Relaxed structures: AgGaS2

Films of AgGaS2 with (110) faces were cut to different thicknesses. Each has the bulk's composition, and bare surfaces. The in-plane lattice was held at the bulk's, and all atoms relaxed.

The (110) surface of AgGaS2 (I-42d), 4.1 Å film, relaxed in PBE (GPAW):
8
Lattice="6.7275 0 0 -1.7543 6.4947 0 0 0 15.3209" pbc="T T F"
S 2.059 0.987 6.088
S 4.772 4.216 6.808
Ga -1.319 6.395 7.199
Ag 2.314 3.016 7.426
Ag 1.437 6.263 7.895
Ga -0.442 3.147 8.122
S 5.649 0.969 8.513
S 1.182 4.234 9.232

The (110) surface of AgGaS2 (I-42d), 6.1 Å film, relaxed in PBE (GPAW):
12
Lattice="6.7275 0 0 -1.7543 6.4947 0 0 0 17.3659" pbc="T T F"
S 2.186 0.746 6.253
S 4.909 4.197 6.738
Ag 2.665 3.021 7.085
Ga -1.411 6.42 7.159
S 5.516 0.967 8.485
Ag 2.872 0.377 8.683
Ga 5.802 3.284 8.683
S 1.237 4.164 8.881
Ga 2.649 2.936 10.207
Ag -1.489 6.381 10.281
S 4.688 3.908 10.628
S 2.336 0.943 11.113

The (110) surface of AgGaS2 (I-42d), 8.2 Å film, relaxed in PBE (GPAW):
16
Lattice="6.7275 0 0 -1.7543 6.4947 0 0 0 19.4109" pbc="T T F"
S 2.094 0.782 6.119
S 4.923 4.189 6.739
Ag 2.705 2.975 7.052
Ga -1.382 6.41 7.202
Ag 3.094 0.13 8.339
S 5.619 0.925 8.65
Ga 5.805 3.272 8.67
S 1.275 4.048 8.855
S 4.639 4.048 10.556
Ga 2.442 3.272 10.741
S 2.256 0.925 10.761
Ag 6.457 0.13 11.071
Ga 1.982 6.41 12.209
Ag -0.659 2.976 12.359
S 1.559 4.189 12.672
S 5.458 0.782 13.292
